Tetragonal BaGa2HfO6 from first principles

BaGa2HfO6 was built from BaAl2HfO6 (P4/mmm; itself made from LaAlO3 by substitution) by replacing Al by Ga.

How was it computed?
VASP relaxed the cell in r2SCAN, with PBE PAW potentials (O, Ga_d, Ba_sv_GW, Hf_pv), a 520 eV cutoff, Gaussian smearing of 0.02 eV. That geometry also served for the hybrid r2SCAN0 (VASP). A copy was also relaxed with PBEsol (VASP).

Computing times, on virtual CPUs of a shared Intel Xeon server
Method | k-points | One run
r2SCAN (VASP) | 9×9×4 | 5.6 min on 1 CPU
PBEsol (VASP) | 9×9×4 | 3 min on 1 CPU
mBJ (VASP) | 9×9×4 | 4.8 min on 1 CPU
r2SCAN0 (VASP) | 4×4×2 | 4.6 min on 8 CPUs
One run is the wall time to compute the 10-atom cell from scratch, at fixed geometry with those k-points, plus any analysis of its bands, orbitals and charges, which differs between methods.

A machine-learned potential finds that this structure, once disturbed, distorts and gains at least 330 meV per atom. The r2SCAN0 k-mesh misses a band edge, which was reached by a step of 0.19 eV along the r2SCAN bands.

What does the calculation predict?
Property | r2SCAN | r2SCAN0 | PBEsol
Band gap (eV) | 2.27 | 4.19 | 1.85
Formation energy (eV/atom) | −2.467 | n/a | −2.316
Volume per atom (Å³) | 11.27 | n/a | 11.17
Harmonic-mean electron mass (m_e) | 0.609 | n/a | 0.550
Harmonic-mean hole mass (m_e) | 1.21 | n/a | 1.15

In r2SCAN the gap is indirect; the valence edge is mainly O p; the conduction edge is mainly Hf d.

What is known of its stability?
At 0 K, the machine-learned potential MACE-MPA-0 finds it unstable, with imaginary vibration at the zone centre (down to 207i cm⁻¹).

Where are the atoms?
The crystal is tetragonal (P4/mmm). Its primitive cell in POSCAR format:
BaGa2HfO6
1.0
3.8256 0 0
0 3.8256 0
0 0 7.7027
O Ga Ba Hf
6 2 1 1
Direct
0.5 0 0.7042
0 0.5 0.7042
0 0 0
0.5 0 0.2958
0 0.5 0.2958
0 0 0.5
0 0 0.7432
0 0 0.2568
0.5 0.5 0
0.5 0.5 0.5